Relaxed structures: Ni2AuCu

Films of Ni2AuCu with (100) faces were cut to different thicknesses. Each has the bulk's composition, and bare surfaces. The in-plane lattice was held at the bulk's, and all atoms relaxed.

The (100) surface of Ni2AuCu (I-4m2), 3.7 Å film, spin-polarized, relaxed in PBEsol:
8
Lattice="7.296 0 0 0 3.668 0 0 0 14.834" pbc="T T F"
Au 2.027 0 6.223
Cu 7.098 1.834 6.395
Ni 3.784 1.834 6.841
Ni 5.331 0 6.86
Ni 0.136 0 7.993
Ni 1.683 1.834 7.974
Cu 3.45 0 8.439
Au 5.675 1.834 8.611

The (100) surface of Ni2AuCu (I-4m2), 3.7 Å film, spin-polarized, relaxed in r2SCAN (doubtful):
8
Lattice="7.3158 0 0 0 3.6994 0 0 0 14.834" pbc="T T F"
Au 1.993 0 6.244
Cu 7.168 1.85 6.413
Ni 5.367 0 6.797
Ni 3.761 1.85 6.804
Ni 0.103 0 8.03
Ni 1.709 1.85 8.037
Cu 3.51 0 8.421
Au 5.651 1.85 8.59

The (100) surface of Ni2AuCu (I-4m2), 5.5 Å film, spin-polarized, relaxed in PBEsol:
12
Lattice="7.296 0 0 0 3.668 0 0 0 16.668" pbc="T T F"
Au 1.848 0 6.425
Cu 7.295 1.834 6.539
Ni 5.411 0 6.589
Ni 3.669 1.834 6.63
Ni 0.041 0 8.334
Cu 3.609 0 8.334
Ni 1.815 1.834 8.334
Au 5.513 1.834 8.334
Ni 3.669 1.834 10.038
Ni 5.411 0 10.079
Cu 7.295 1.834 10.129
Au 1.848 0 10.243

The (100) surface of Ni2AuCu (I-4m2), 5.5 Å film, spin-polarized, relaxed in r2SCAN (doubtful):
12
Lattice="7.3158 0 0 0 3.6994 0 0 0 16.668" pbc="T T F"
Au 1.848 0 6.402
Cu 0 1.85 6.522
Ni 5.431 0 6.573
Ni 3.681 1.85 6.602
Ni 0.026 0 8.334
Cu 3.608 0 8.334
Ni 1.837 1.85 8.334
Au 5.527 1.85 8.334
Ni 5.431 0 10.095
Cu 0 1.85 10.146
Ni 3.681 1.85 10.066
Au 1.848 0 10.266

The (100) surface of Ni2AuCu (I-4m2), 7.3 Å film, spin-polarized, relaxed in PBEsol:
16
Lattice="7.296 0 0 0 3.668 0 0 0 18.502" pbc="T T F"
Au 1.871 0 6.393
Cu 7.252 1.834 6.537
Ni 5.396 0 6.624
Ni 3.697 1.834 6.624
Ni 1.824 1.834 8.239
Ni 0.016 0 8.252
Cu 3.646 0 8.35
Au 5.482 1.834 8.402
Au 1.834 0 10.1
Cu 7.294 1.834 10.152
Ni 5.472 0 10.263
Ni 3.664 1.834 10.25
Ni 0.049 0 11.878
Ni 1.748 1.834 11.878
Cu 3.604 0 11.965
Au 5.519 1.834 12.109

The (100) surface of Ni2AuCu (I-4m2), 7.3 Å film, spin-polarized, relaxed in r2SCAN (doubtful):
16
Lattice="7.3158 0 0 0 3.6994 0 0 0 18.502" pbc="T T F"
Au 1.875 0 6.339
Cu 7.257 1.85 6.499
Ni 5.426 0 6.613
Ni 3.711 1.85 6.6
Ni 0.012 0 8.217
Ni 1.828 1.85 8.205
Cu 3.654 0 8.332
Au 5.499 1.85 8.416
Au 1.841 0 10.086
Cu 7.312 1.85 10.17
Ni 5.486 0 10.297
Ni 3.67 1.85 10.285
Ni 0.053 0 11.902
Ni 1.768 1.85 11.889
Cu 3.599 0 12.003
Au 5.533 1.85 12.163
